Computed properties of Ta3NbAs2P2 (Cm)

This crystal was modelled from Nb2AsP (Cm; itself made from NbP by substitution) by replacing 75% of the Nb by Ta in an ordered pattern.

Structure relaxed by r2SCAN in the program VASP. Relaxed separately: the machine-learned potential PET-MAD-S 1.6.

Computing times, on virtual CPUs of a shared Intel Xeon server
Method | k-points | One run
r2SCAN (VASP) | 11×11×5 | not given
r2SCAN (GPAW) | 11×11×5 | 6 min on 6 CPUs
PET-MAD-S 1.6 | n/a | under 1 s on 1 CPU
One run is the wall time to compute the 8-atom cell from scratch, at fixed geometry with those k-points, plus any analysis of its bands, orbitals and charges, which differs between methods.

The formation energy's elemental references include orthorhombic P. The density of states is a broadened average over interpolated bands, and can be 20% or more from the value at the Fermi level itself.

The crystal is monoclinic (Cm). Its primitive cell in fractional coordinates:
a, b, c = 6.268, 6.268, 6.794 Å; α, β, γ = 105.88°, 105.88°, 31.29°
P 0.8309 0.8309 0.1675
P 0.0867 0.0867 0.542
As 0.0789 0.0789 0.0406
As 0.834 0.834 0.6668
Nb 0.4967 0.4967 0.2578
Ta 0.2493 0.2493 0.37
Ta 0.504 0.504 0.7398
Ta 0.2501 0.2501 0.8807

At 0 K, PET-MAD-S 1.6 finds no imaginary vibration in a supercell of 64 atoms.

Method | Formation energy (eV/atom) | Volume per atom (Å³) | Bulk modulus (GPa) | Density of states within 0.4 eV of E_F (states/eV per atom)
r2SCAN | −0.843 | 16.61 | n/a | 0.18
PET-MAD-S 1.6 | −0.852 | 16.57 | 167 | n/a

It has no band gap in r2SCAN, and the states at the Fermi level are mainly Ta d and Nb d.